Relaxed structures: Pb2STe

In Pb2STe, every Pb atom was replaced by Ge or Cd. Each began in the structure of Pb2STe, and the atoms and the lattice relaxed within its symmetry.

Pb2STe (R-3m), relaxed in PBE (CP2K):
{"group": "R-3m", "cell": {"a": 4.45, "c": 21.824}, "sites": [["Pb", "6c", 0, 0, 0.2585], ["S", "3a", 0, 0, 0], ["Te", "3b", 0, 0, 0.5]]}

Ge2STe (R-3m), unstable to distortion according to a learned potential, relaxed in r2SCAN (VASP):
{"group": "R-3m", "cell": {"a": 4.03, "c": 19.573}, "sites": [["Ge", "6c", 0, 0, 0.2586], ["S", "3a", 0, 0, 0], ["Te", "3b", 0, 0, 0.5]]}

Ge2STe (R-3m), unstable to distortion according to a learned potential, relaxed in PBE (CP2K):
{"group": "R-3m", "cell": {"a": 4.057, "c": 19.778}, "sites": [["Ge", "6c", 0, 0, 0.259], ["S", "3a", 0, 0, 0], ["Te", "3b", 0, 0, 0.5]]}

Cd2STe (R-3m), unstable to distortion according to a learned potential, relaxed in r2SCAN (VASP):
{"group": "R-3m", "cell": {"a": 4.079, "c": 20.164}, "sites": [["Cd", "6c", 0, 0, 0.2585], ["S", "3a", 0, 0, 0], ["Te", "3b", 0, 0, 0.5]]}
